Hf2ZrTa3N6 (P3m1)

The starting structure is that of HfN (P6_3/mmc), with 1/2 of the Hf replaced by Ta and 1/6 of the Hf replaced by Zr in one ordered arrangement.

We optimised the atoms and lattice with plane-wave r2SCAN in our DFT code, keeping the symmetry. For comparison we relaxed it with PBEsol (our DFT code) and the machine-learned potential PET-MAD-S 1.6.

Computing times, on virtual CPUs of a shared Intel Xeon (Granite Rapids) server
Method | k-points | One run
r2SCAN (our DFT code) | 12×12×2 | 80 s on 2 CPUs
r2SCAN (VASP) | 12×12×2 | not given
PBEsol (our DFT code) | 12×12×2 | 1.7 min on 1 CPU
LAK (VASP) | 12×12×2 | not given
PET-MAD-S 1.6 | n/a | under 1 s on 1 CPU
One run is the wall time to compute the 12-atom cell from scratch, at fixed geometry with those k-points, plus any analysis of its bands, orbitals and charges, which differs between methods.

The density of states is a broadened average over interpolated bands, and can be 20% or more from the value at the Fermi level itself. The k-mesh alone can make changes of about 3% in the density of states, so its trend here is hardly resolved.

Formation energy (eV/atom): r2SCAN gives −1.532, PBEsol gives −1.541, PET-MAD-S 1.6 gives −1.615
Bulk modulus (GPa): PBEsol gives 314, PET-MAD-S 1.6 gives 247
Density of states within 0.4 eV of E_F (states/eV per atom): r2SCAN gives 0.29, PBEsol gives 0.30
Shear modulus (GPa): PBEsol gives 176, PET-MAD-S 1.6 gives 183

At 0 K, PET-MAD-S 1.6 finds no imaginary vibration in a supercell of 48 atoms.

The crystal is trigonal (P3m1). Its primitive cell in extended XYZ format, in Å:
12
Lattice="3.0401 0 0 -1.5201 2.6328 0 0 0 16.6685" pbc="T T T"
N 0 0 0.048
N 0 0 2.723
N 0 0 5.516
N 0 0 8.418
N 0 0 11.129
N 0 0 13.837
Zr 0 1.755 6.917
Hf 1.52 0.878 4.186
Hf 1.52 0.878 15.282
Ta 0 1.755 1.383
Ta 1.52 0.878 9.725
Ta 0 1.755 12.514